Relaxed structures: Nb3Mo

One point defect at a time was put into Nb3Mo: Nb vacancy (next to 8 Nb); Mo vacancy. The perfect cell has 32 atoms. Its lattice was held, and the atoms relaxed.

Nb3Mo (Fm-3m), relaxed in r2SCAN:
{"group": "Fm-3m", "cell": {"a": 6.513}, "sites": [["Mo", "4b", 0, 0, 0.5], ["Nb", "4a", 0, 0, 0], ["Nb", "8c", 0.25, 0.25, 0.25]]}

A neutral Nb vacancy (next to 8 Nb) in Nb3Mo (Fm-3m), 32-atom cell, relaxed in r2SCAN:
{"group": "Fm-3m", "cell": {"a": 13.027}, "sites": [["Mo", "8c", 0.25, 0.25, 0.25], ["Mo", "24e", 0, 0, 0.2517], ["Nb", "4b", 0, 0, 0.5], ["Nb", "24d", 0, 0.25, 0.25], ["Nb", "32f", 0.1212, 0.1212, 0.1212], ["Nb", "32f", 0.1268, 0.1268, 0.3732]]}

A neutral Nb vacancy (next to 8 Nb) in Nb3Mo (Fm-3m), 32-atom cell, relaxed in PBEsol:
{"group": "Fm-3m", "cell": {"a": 12.916}, "sites": [["Mo", "8c", 0.25, 0.25, 0.25], ["Mo", "24e", 0, 0, 0.2518], ["Nb", "4b", 0, 0, 0.5], ["Nb", "24d", 0, 0.25, 0.25], ["Nb", "32f", 0.1213, 0.1213, 0.1213], ["Nb", "32f", 0.1266, 0.1266, 0.3734]]}

A neutral Mo vacancy in Nb3Mo (Fm-3m), 32-atom cell, relaxed in r2SCAN:
{"group": "Fm-3m", "cell": {"a": 13.027}, "sites": [["Mo", "4a", 0, 0, 0], ["Mo", "24d", 0, 0.25, 0.25], ["Nb", "8c", 0.25, 0.25, 0.25], ["Nb", "24e", 0, 0, 0.2475], ["Nb", "32f", 0.1227, 0.1227, 0.3773], ["Nb", "32f", 0.1265, 0.1265, 0.1265]]}

A neutral Mo vacancy in Nb3Mo (Fm-3m), 32-atom cell, relaxed in PBEsol:
{"group": "Fm-3m", "cell": {"a": 12.916}, "sites": [["Mo", "4a", 0, 0, 0], ["Mo", "24d", 0, 0.25, 0.25], ["Nb", "8c", 0.25, 0.25, 0.25], ["Nb", "24e", 0, 0, 0.248], ["Nb", "32f", 0.123, 0.123, 0.377], ["Nb", "32f", 0.1263, 0.1263, 0.1263]]}
